Relaxed structures: Sr2ScZrO6

Films of Sr2ScZrO6 with (010) faces were cut to different thicknesses. Each has the bulk's composition, and bare surfaces. Indices refer to the conventional cell of the ordered crystal (P21/c). The in-plane lattice was held at the bulk's, and all atoms relaxed.

The (010) surface of Sr2ScZrO6 (P21/c), 5.8 Å film, relaxed in r2SCAN:
20
Lattice="5.7821 0.0006 0 -0.0123 8.1929 0 0 0 18.4141" pbc="T T F"
O 1.146 0.003 6.781
O 1.098 4.093 6.857
Sr 5.692 2.054 7.481
Sr 5.689 6.139 7.453
O 3.077 2.045 7.719
O 3.038 6.149 7.733
Zr 2.714 0.007 7.97
Sc 2.711 4.092 7.992
O 4.741 8.177 8.627
O 4.733 4.113 8.691
O 1.848 0.016 9.723
O 1.856 4.081 9.787
Zr 5.599 4.103 10.444
Sc 5.596 8.189 10.422
O 0.153 2.052 10.681
O 0.18 6.141 10.695
Sr 2.794 6.151 10.933
Sr 2.804 2.042 10.961
O 4.031 4.1 11.633
O 3.983 8.19 11.557

The (010) surface of Sr2ScZrO6 (P21/c), 5.8 Å film, relaxed in PBEsol:
20
Lattice="5.7426 0 0 -0.0131 8.1397 0 0 0 18.4141" pbc="T T F"
O 1.12 0.002 6.797
O 1.071 4.067 6.876
Sr 5.643 2.04 7.492
Sr 5.638 6.099 7.467
O 3.073 2.031 7.696
O 3.04 6.109 7.708
Zr 2.697 0.005 7.968
Sc 2.692 4.066 7.986
O 4.717 8.127 8.637
O 4.706 4.083 8.694
O 1.841 0.013 9.72
O 1.852 4.057 9.777
Zr 5.562 4.075 10.447
Sc 5.557 8.136 10.428
O 0.175 2.039 10.706
O 0.195 6.101 10.718
Sr 2.773 2.029 10.947
Sr 2.765 6.109 10.922
O 3.936 8.136 11.538
O 3.985 4.072 11.617

The (010) surface of Sr2ScZrO6 (P21/c), 8.7 Å film, relaxed in r2SCAN:
30
Lattice="5.7821 0.0006 0 -0.0123 8.1929 0 0 0 21.3124" pbc="T T F"
O 1.054 0.011 6.786
O 1.011 4.089 6.868
O 3.278 2.044 7.437
Sr 5.763 6.153 7.728
Zr 2.729 0.098 7.801
Sr 5.753 2.047 7.835
Sc 2.766 4.018 7.82
O 2.929 6.167 7.778
O 4.575 4.182 8.941
O 4.575 8.11 8.905
O 1.743 0.316 9.493
O 1.719 3.79 9.491
Sr 2.881 6.146 10.437
O 0.313 6.148 10.508
Sc 0 0 10.656
Zr -0.006 4.096 10.656
O 5.456 2.046 10.804
Sr 2.888 2.048 10.875
O 4.051 4.403 11.821
O 4.027 7.878 11.82
O 1.195 0.084 12.407
O 1.195 4.011 12.372
O 2.841 2.026 13.534
Sc 3.004 4.176 13.492
Sr 0.017 6.146 13.477
Zr 3.041 8.095 13.511
Sr 0.006 2.04 13.585
O 2.492 6.149 13.875
O 4.758 4.105 14.444
O 4.716 8.183 14.526

The (010) surface of Sr2ScZrO6 (P21/c), 8.7 Å film, relaxed in PBEsol:
30
Lattice="5.7426 0 0 -0.0131 8.1397 0 0 0 21.3124" pbc="T T F"
O 1.031 0.016 6.813
O 0.993 4.06 6.891
O 3.277 2.032 7.429
Sr 5.73 6.111 7.744
Zr 2.711 0.104 7.812
Sc 2.742 3.986 7.823
O 2.895 6.126 7.78
Sr 5.71 2.036 7.867
O 4.541 8.037 8.915
O 4.537 4.175 8.951
O 1.731 0.335 9.5
O 1.706 3.745 9.493
Sr 2.873 6.101 10.416
O 0.339 6.109 10.51
Sc 0 0 10.656
Zr -0.007 4.07 10.656
O 5.391 2.03 10.802
Sr 2.857 2.039 10.897
O 4.023 4.394 11.82
O 3.999 7.805 11.812
O 1.189 0.103 12.398
O 1.192 3.965 12.361
Sr 0.019 6.104 13.445
O 2.835 2.014 13.532
Sc 2.987 4.154 13.49
Zr 3.019 8.036 13.501
Sr 0 2.029 13.569
O 2.452 6.107 13.884
O 4.737 4.08 14.422
O 4.699 8.123 14.499

The (010) surface of Sr2ScZrO6 (P21/c), 11.6 Å film, relaxed in r2SCAN:
40
Lattice="5.7821 0.0006 0 -0.0123 8.1929 0 0 0 24.2107" pbc="T T F"
O 1.075 0.003 6.783
O 1.054 4.076 6.837
O 3.316 2.038 7.448
Sr 0.047 6.135 7.739
Zr 2.756 0.102 7.812
Sc 2.801 4.015 7.812
O 2.913 6.165 7.754
Sr 5.777 2.051 7.863
O 4.572 4.262 8.914
O 4.58 8.023 8.888
O 1.7 3.808 9.442
O 1.753 0.304 9.485
Sr 2.898 6.143 10.515
O 5.368 2.042 10.553
O 0.343 6.138 10.604
Sc 5.761 0.016 10.651
Zr 5.734 4.078 10.662
Sr 2.844 2.068 10.935
O 4.1 4.381 11.876
O 4.101 7.896 11.908
O 1.215 0.284 12.335
O 1.216 3.799 12.302
Sr 5.729 6.165 13.276
Zr 2.837 8.174 13.549
O 3.24 2.042 13.607
Sc 2.864 4.112 13.56
Sr 0.013 2.047 13.696
O 2.471 6.138 13.658
O 4.637 4.401 14.726
O 4.584 7.905 14.768
O 1.688 0.165 15.297
O 1.695 3.926 15.323
Sr 2.88 6.147 16.348
Zr 5.64 4.198 16.399
Sc 5.685 8.112 16.399
Sr 2.945 2.039 16.471
O 0.028 2.068 16.457
O 0.419 6.134 16.763
O 3.96 4.099 17.428
O 3.939 8.173 17.374

The (010) surface of Sr2ScZrO6 (P21/c), 11.6 Å film, relaxed in PBEsol:
40
Lattice="5.7426 0 0 -0.0131 8.1397 0 0 0 24.2107" pbc="T T F"
O 1.053 0.008 6.817
O 1.038 4.049 6.864
O 3.31 2.026 7.449
Zr 2.737 0.105 7.829
Sc 2.777 3.985 7.828
Sr 0.056 6.091 7.762
O 2.875 6.122 7.769
Sr 5.734 2.041 7.896
O 4.543 4.252 8.927
O 4.548 7.95 8.9
O 1.743 0.319 9.502
O 1.694 3.772 9.463
O 5.307 2.026 10.539
Sr 2.89 6.099 10.492
O 0.365 6.099 10.613
Sc 5.723 0.017 10.658
Zr 5.701 4.047 10.67
Sr 2.822 2.055 10.954
O 4.066 4.37 11.874
O 4.067 7.823 11.899
O 1.201 0.301 12.337
O 1.203 3.753 12.312
Sr 5.687 6.125 13.256
Zr 2.823 8.117 13.54
O 3.242 2.029 13.598
Sc 2.846 4.086 13.553
Sr 0.026 2.03 13.719
O 2.429 6.096 13.671
O 4.607 4.389 14.709
O 4.559 7.842 14.747
O 1.678 0.182 15.284
O 1.683 3.88 15.311
Sr 2.857 6.111 16.314
Sr 2.934 2.021 16.449
O 0.01 2.052 16.442
Zr 5.602 4.175 16.382
Sc 5.642 8.055 16.382
O 0.432 6.096 16.762
O 3.903 8.119 17.347
O 3.918 4.078 17.394
